Crystal record: InSbS4 (P2/m)

The starting structure is a calculated one from the Alexandria database (agm003735742).

How was it computed?
Structure relaxed by HSE06+D3 in the program VASP. Also run on that structure: LDA+SOC (GPAW). Relaxed separately: r2SCAN+D3(BJ) (our DFT code).

Computing times, on virtual CPUs of a shared AMD EPYC server
Method | k-points | One run
HSE06+D3 (VASP) | 2×4×3 | not given
r2SCAN+D3(BJ) (our DFT code) | 4×7×5 | 35 s on 1 CPU
LDA+SOC (GPAW) | 4×7×5 | not given
r2SCAN+rVV10 (VASP) | 4×7×5 | not given
r2SCAN0 (VASP) | 2×4×3 | not given
One run is the wall time to compute the 6-atom cell from scratch, at fixed geometry with those k-points, plus any analysis of its bands, orbitals and charges, which differs between methods. Semilocal runs correct the energies, forces and stresses of HSE06+D3 (VASP) for a coarse k-mesh, and a single run's time leaves them out.

The formation energy's elemental references include the S8 molecule. HSE06+D3 (VASP): In tests on layered crystals, this functional mostly had a layer's own lattice within 1%, but put the layers 2 to 3% too far apart. The HSE06+D3 k-mesh is coarse, which can put its gap about 0.1 eV off.

Where are the atoms?
The crystal is monoclinic (P2/m). Its primitive cell in POSCAR format:
InSbS4
1.0
0 6.3649 0.0442
3.6478 0 0
0 0.0384 -6.0327
S In Sb
4 1 1
Direct
0.3448 0 0.2433
0.6552 0 0.7567
0.1832 0.5 0.7625
0.8168 0.5 0.2375
0 0 0
0.5 0.5 0

In has 6 S at 2.60 to 2.64 Å; Sb has 6 S at 2.47 to 2.54 Å.

What is known of its stability?
At 0 K, HSE06+D3 finds no imaginary vibration at the zone centre.

What does the calculation predict?
Property | Method and value
Band gap (eV) | HSE06+D3 gives 1.27, r2SCAN+D3(BJ) gives 0.60, LDA+SOC gives 0.30
Formation energy (eV/atom) | r2SCAN+D3(BJ) gives −0.478
Volume per atom (Å³) | HSE06+D3 gives 23.35, r2SCAN+D3(BJ) gives 22.94
Harmonic-mean electron mass (m_e) | r2SCAN+D3(BJ) gives 0.540
Harmonic-mean hole mass (m_e) | r2SCAN+D3(BJ) gives 0.77

In HSE06+D3 the gap is indirect; the valence edge is mainly S p. r2SCAN0 typically makes a semiconductor's gap 0.7 eV too wide. The hybrid r2SCAN0 in the program VASP disagrees on the band gap, giving 2.09 eV.